Relaxed structures: TmMn2Ge2

In TmMn2Ge2, every Ge atom was replaced by Sn or Pb. Each began in the structure of TmMn2Ge2, and the atoms and the lattice relaxed within its symmetry.

TmMn2Ge2 (I4/mmm), spin-polarized, relaxed in r2SCAN (VASP) (doubtful):
{"group": "I4/mmm", "cell": {"a": 4.102, "c": 10.983}, "sites": [["Ge", "4e", 0, 0, 0.3876], ["Mn", "4d", 0, 0.5, 0.25], ["Tm", "2a", 0, 0, 0]]}

TmMn2Ge2 (I4/mmm), spin-polarized, relaxed in HSE06 (our DFT code) (doubtful):
{"group": "I4/mmm", "cell": {"a": 4.1, "c": 11.182}, "sites": [["Ge", "4e", 0, 0, 0.3903], ["Mn", "4d", 0, 0.5, 0.25], ["Tm", "2a", 0, 0, 0]]}

TmMn2Sn2 (I4/mmm), spin-polarized, relaxed in r2SCAN (VASP) (doubtful):
{"group": "I4/mmm", "cell": {"a": 4.371, "c": 12.042}, "sites": [["Mn", "4d", 0, 0.5, 0.25], ["Sn", "4e", 0, 0, 0.3842], ["Tm", "2a", 0, 0, 0]]}

TmMn2Sn2 (I4/mmm), spin-polarized, relaxed in HSE06 (our DFT code) (doubtful):
{"group": "I4/mmm", "cell": {"a": 4.528, "c": 12.131}, "sites": [["Mn", "4d", 0, 0.5, 0.25], ["Sn", "4e", 0, 0, 0.3835], ["Tm", "2a", 0, 0, 0]]}

TmMn2Sn2 (I4/mmm), held on the lattice of TmMn2Ge2, spin-polarized, relaxed in PBEsol (our DFT code):
{"group": "I4/mmm", "cell": {"a": 3.881, "c": 10.685}, "sites": [["Mn", "4d", 0, 0.5, 0.25], ["Sn", "4e", 0, 0, 0.3822], ["Tm", "2a", 0, 0, 0]]}

TmMn2Sn2 (I4/mmm), held on the lattice of TmMn2Ge2, spin-polarized, relaxed in r2SCAN (VASP) (doubtful):
{"group": "I4/mmm", "cell": {"a": 4.101, "c": 10.985}, "sites": [["Mn", "4d", 0, 0.5, 0.25], ["Sn", "4e", 0, 0, 0.3828], ["Tm", "2a", 0, 0, 0]]}

TmMn2Sn2 (I4/mmm), held on the lattice of TmMn2Ge2, spin-polarized, relaxed in HSE06 (our DFT code) (doubtful):
{"group": "I4/mmm", "cell": {"a": 4.101, "c": 11.18}, "sites": [["Mn", "4d", 0, 0.5, 0.25], ["Sn", "4e", 0, 0, 0.3862], ["Tm", "2a", 0, 0, 0]]}
